Relaxed structures: U2FeS5

In U2FeS5, one S atom in 20 (3-fold site) was replaced by P or As. All runs used one cell of 32 atoms, in which the atoms and the lattice relaxed.

U2FeS5 (C2/c), spin-polarized, relaxed in PBEsol:
{"group": "C2/c", "cell": {"a": 14.191, "b": 5.691, "c": 6.894, "beta": 96.74}, "sites": [["Fe", "4d", 0.25, 0.25, 0.5], ["S", "4e", 0, 0.1169, 0.75], ["S", "8f", 0.0937, 0.3744, 0.4249], ["S", "8f", 0.2231, 0.0924, 0.8042], ["U", "8f", 0.1091, 0.1945, 0.08]]}

As substituting for S (3-fold site) in U2FeS5 (C2/c), 1 in 20, spin-polarized, relaxed in PBEsol:
32
Lattice="7.1385 -2.8389 0.0266 -0.8624 5.6774 6.867 -0.8422 -5.6286 6.8279" pbc="T T T"
U 1.465 -0.926 0.556
S 3.724 -2.355 1.29
S 6.873 -2.101 1.758
U 5.212 -3.892 2.884
S 0.959 -2.054 2.895
Fe 3.124 -1.456 3.437
U 1.082 1.071 3.95
S 5.273 -0.689 3.963
S 3.386 -3.368 4.781
S 3.363 2.263 4.813
S 6.471 -3.476 5.153
S 2.477 -0.55 5.517
U 4.769 -7.339 6.296
U 4.776 -1.678 6.327
S 0.599 -3.559 6.365
As 0.552 2.149 6.399
Fe 2.783 -4.284 6.845
Fe 2.813 1.312 6.866
S 4.924 -4.923 7.406
U 0.607 -1.02 7.392
S 4.952 0.724 7.424
S 2.902 -2.304 8.172
S -1.051 0.746 8.56
S 2.141 -5.128 8.961
S 2.094 0.514 8.958
U 4.388 -3.823 9.747
S 0.106 -2.092 9.76
Fe 2.257 -1.426 10.278
S 4.433 -0.709 10.778
U 0.226 1.176 10.824
S 5.645 -3.442 12.004
S 1.618 -0.517 12.342
